Relaxed structures: YFe2BSi

Films of YFe2BSi with (100) faces were cut to different thicknesses. Each has the bulk's composition, and bare surfaces. The in-plane lattice was held at the bulk's, and all atoms relaxed.

YFe2BSi (I4mm), spin-polarized, relaxed in PBEsol (doubtful: it relaxed to a cell whose proportions differ from the given one's by over 8%):
{"group": "I4mm", "cell": {"a": 3.711, "c": 9.325}, "sites": [["B", "2a", 0, 0, 0.3691], ["Fe", "4b", 0, 0.5, 0.2693], ["Si", "2a", 0, 0, 0.6345], ["Y", "2a", 0, 0, 0.9999]]}

The (100) surface of YFe2BSi (I4mm), 3.7 Å film, spin-polarized, relaxed in r2SCAN:
10
Lattice="3.6642 0 0 0 9.964 0 0 0 14.8553" pbc="T T F"
Y 1.832 4.775 6.388
Si 1.832 9.037 6.357
Fe 0 7.557 6.508
Fe 0 2.1 6.908
B 1.832 1.022 7.045
B 0 6.004 7.81
Fe 1.832 7.082 7.947
Fe 1.832 2.575 8.347
Si 0 4.055 8.498
Y 0 9.757 8.467

The (100) surface of YFe2BSi (I4mm), 3.7 Å film, spin-polarized, relaxed in PBEsol:
10
Lattice="3.7106 0 0 0 9.3252 0 0 0 14.8553" pbc="T T F"
Si 1.855 8.511 6.237
Y 1.855 4.302 6.427
Fe 0 7.099 6.354
B 1.855 1.034 7.132
Fe 0 1.976 7.119
B 0 5.696 7.723
Fe 1.855 6.638 7.737
Y 0 8.964 8.428
Fe 1.855 2.436 8.501
Si 0 3.848 8.619

The (100) surface of YFe2BSi (I4mm), 5.6 Å film, spin-polarized, relaxed in r2SCAN:
15
Lattice="3.6642 0 0 0 9.964 0 0 0 16.7105" pbc="T T F"
Si 1.832 8.856 6.358
Y 1.832 5.062 6.497
Fe 0 2.132 6.686
B 1.832 1.052 6.752
Fe 0 7.413 6.792
Fe 1.832 2.351 8.355
Si 0 3.876 8.355
B 0 5.976 8.355
Fe 1.832 7.343 8.355
Y 0 9.877 8.355
Fe 0 7.413 9.918
B 1.832 1.052 9.959
Fe 0 2.132 10.025
Y 1.832 5.062 10.214
Si 1.832 8.856 10.353

The (100) surface of YFe2BSi (I4mm), 5.6 Å film, spin-polarized, relaxed in PBEsol:
15
Lattice="3.7106 0 0 0 9.3252 0 0 0 16.7105" pbc="T T F"
Si 1.855 8.252 6.375
Y 1.855 4.7 6.504
Fe 0 2.03 6.645
B 1.855 1.057 6.759
Fe 0 6.939 6.824
Fe 1.855 2.228 8.355
Si 0 3.553 8.355
B 0 5.616 8.355
Fe 1.855 6.811 8.355
Y 0 9.261 8.355
Fe 0 6.939 9.886
B 1.855 1.057 9.951
Fe 0 2.03 10.066
Y 1.855 4.7 10.206
Si 1.855 8.252 10.335

The (100) surface of YFe2BSi (I4mm), 7.4 Å film, spin-polarized, relaxed in r2SCAN:
20
Lattice="3.6642 0 0 0 9.964 0 0 0 18.5658" pbc="T T F"
Si 1.832 8.859 6.392
Y 1.832 5.125 6.492
Fe 0 2.097 6.692
B 1.832 1.026 6.77
Fe 0 7.441 6.852
Si 0 3.86 8.241
Fe 1.832 2.324 8.44
B 0 5.993 8.371
Fe 1.832 7.341 8.432
Y 0 9.897 8.39
Fe 0 2.359 10.134
Fe 0 7.306 10.126
B 1.832 1.011 10.195
Y 1.832 4.915 10.176
Si 1.832 8.842 10.325
Fe 1.832 2.459 11.713
B 0 6.008 11.796
Fe 1.832 7.079 11.874
Y 0 0.143 12.074
Si 0 3.877 12.174

The (100) surface of YFe2BSi (I4mm), 7.4 Å film, spin-polarized, relaxed in PBEsol:
20
Lattice="3.7106 0 0 0 9.3252 0 0 0 18.5658" pbc="T T F"
Si 1.855 8.276 6.387
Y 1.855 4.671 6.535
Fe 0 2.047 6.624
B 1.855 1.09 6.775
Fe 0 6.94 6.832
Fe 1.855 6.804 8.298
Fe 1.855 2.198 8.403
Si 0 3.484 8.388
B 0 5.684 8.449
Y 0 9.31 8.364
B 1.855 1.021 10.116
Y 1.855 4.647 10.202
Fe 0 6.86 10.163
Si 1.855 8.147 10.178
Fe 0 2.141 10.268
Fe 1.855 2.278 11.733
B 0 5.752 11.791
Fe 1.855 6.709 11.942
Y 0 0.009 12.03
Si 0 3.613 12.179
